Relaxed structures: Pt3Cu4

Biaxial strain was applied to Pt3Cu4 in the (0001) plane. Positive strain is tensile. Indices refer to the conventional cell of the ordered crystal (R3m). On the cubic axes of the simpler crystal in which Pt and Cu aren't told apart, (0001) is of the type {111}. The atoms and the rest of the lattice relaxed, so that the only stress is the imposed one.

Pt3Cu4 (R3m), -2% biaxial strain in the (0001) plane, relaxed in r2SCAN:
{"group": "R3m", "cell": {"a": 2.639, "c": 45.603}, "sites": [["Cu", "3a", 0, 0, 0.1453], ["Cu", "3a", 0, 0, 0.2848], ["Cu", "3a", 0, 0, 0.5745], ["Cu", "3a", 0, 0, 0.9951], ["Pt", "3a", 0, 0, 0.4312], ["Pt", "3a", 0, 0, 0.7093], ["Pt", "3a", 0, 0, 0.8598]]}

Pt3Cu4 (R3m), -2% biaxial strain in the (0001) plane, relaxed in PBEsol:
{"group": "R3m", "cell": {"a": 2.627, "c": 45.304}, "sites": [["Cu", "3a", 0, 0, 0.1451], ["Cu", "3a", 0, 0, 0.2849], ["Cu", "3a", 0, 0, 0.5744], ["Cu", "3a", 0, 0, 0.9954], ["Pt", "3a", 0, 0, 0.4309], ["Pt", "3a", 0, 0, 0.7097], ["Pt", "3a", 0, 0, 0.8597]]}

Pt3Cu4 (R3m), -1% biaxial strain in the (0001) plane, relaxed in r2SCAN:
{"group": "R3m", "cell": {"a": 2.666, "c": 45.173}, "sites": [["Cu", "3a", 0, 0, 0.1452], ["Cu", "3a", 0, 0, 0.2848], ["Cu", "3a", 0, 0, 0.5744], ["Cu", "3a", 0, 0, 0.9952], ["Pt", "3a", 0, 0, 0.4311], ["Pt", "3a", 0, 0, 0.7094], ["Pt", "3a", 0, 0, 0.8598]]}

Pt3Cu4 (R3m), -1% biaxial strain in the (0001) plane, relaxed in PBEsol:
{"group": "R3m", "cell": {"a": 2.653, "c": 44.894}, "sites": [["Cu", "3a", 0, 0, 0.145], ["Cu", "3a", 0, 0, 0.2849], ["Cu", "3a", 0, 0, 0.5743], ["Cu", "3a", 0, 0, 0.9955], ["Pt", "3a", 0, 0, 0.4308], ["Pt", "3a", 0, 0, 0.7098], ["Pt", "3a", 0, 0, 0.8597]]}

Pt3Cu4 (R3m), +1% biaxial strain in the (0001) plane, relaxed in r2SCAN:
{"group": "R3m", "cell": {"a": 2.72, "c": 44.347}, "sites": [["Cu", "3a", 0, 0, 0.1451], ["Cu", "3a", 0, 0, 0.2849], ["Cu", "3a", 0, 0, 0.5744], ["Cu", "3a", 0, 0, 0.9953], ["Pt", "3a", 0, 0, 0.431], ["Pt", "3a", 0, 0, 0.7096], ["Pt", "3a", 0, 0, 0.8598]]}

Pt3Cu4 (R3m), +1% biaxial strain in the (0001) plane, relaxed in PBEsol:
{"group": "R3m", "cell": {"a": 2.707, "c": 44.105}, "sites": [["Cu", "3a", 0, 0, 0.0045], ["Cu", "3a", 0, 0, 0.4257], ["Cu", "3a", 0, 0, 0.7151], ["Cu", "3a", 0, 0, 0.8551], ["Pt", "3a", 0, 0, 0.1403], ["Pt", "3a", 0, 0, 0.2901], ["Pt", "3a", 0, 0, 0.5693]]}

Pt3Cu4 (R3m), +2% biaxial strain in the (0001) plane, relaxed in r2SCAN:
{"group": "R3m", "cell": {"a": 2.747, "c": 43.937}, "sites": [["Cu", "3a", 0, 0, 0.145], ["Cu", "3a", 0, 0, 0.2849], ["Cu", "3a", 0, 0, 0.5744], ["Cu", "3a", 0, 0, 0.9954], ["Pt", "3a", 0, 0, 0.4309], ["Pt", "3a", 0, 0, 0.7096], ["Pt", "3a", 0, 0, 0.8597]]}

Pt3Cu4 (R3m), +2% biaxial strain in the (0001) plane, relaxed in PBEsol:
{"group": "R3m", "cell": {"a": 2.734, "c": 43.712}, "sites": [["Cu", "3a", 0, 0, 0.0045], ["Cu", "3a", 0, 0, 0.4256], ["Cu", "3a", 0, 0, 0.715], ["Cu", "3a", 0, 0, 0.8551], ["Pt", "3a", 0, 0, 0.1403], ["Pt", "3a", 0, 0, 0.2901], ["Pt", "3a", 0, 0, 0.5693]]}

Pt3Cu4 (R3m), +2% biaxial strain in the (0001) plane, other dimensions held, relaxed in r2SCAN:
{"group": "R3m", "cell": {"a": 2.747, "c": 44.762}, "sites": [["Cu", "3a", 0, 0, 0.145], ["Cu", "3a", 0, 0, 0.2849], ["Cu", "3a", 0, 0, 0.5742], ["Cu", "3a", 0, 0, 0.9956], ["Pt", "3a", 0, 0, 0.431], ["Pt", "3a", 0, 0, 0.7097], ["Pt", "3a", 0, 0, 0.8596]]}

Pt3Cu4 (R3m), +2% biaxial strain in the (0001) plane, other dimensions held, relaxed in PBEsol:
{"group": "R3m", "cell": {"a": 2.734, "c": 44.497}, "sites": [["Cu", "3a", 0, 0, 0.0042], ["Cu", "3a", 0, 0, 0.4259], ["Cu", "3a", 0, 0, 0.715], ["Cu", "3a", 0, 0, 0.8551], ["Pt", "3a", 0, 0, 0.1405], ["Pt", "3a", 0, 0, 0.29], ["Pt", "3a", 0, 0, 0.5693]]}
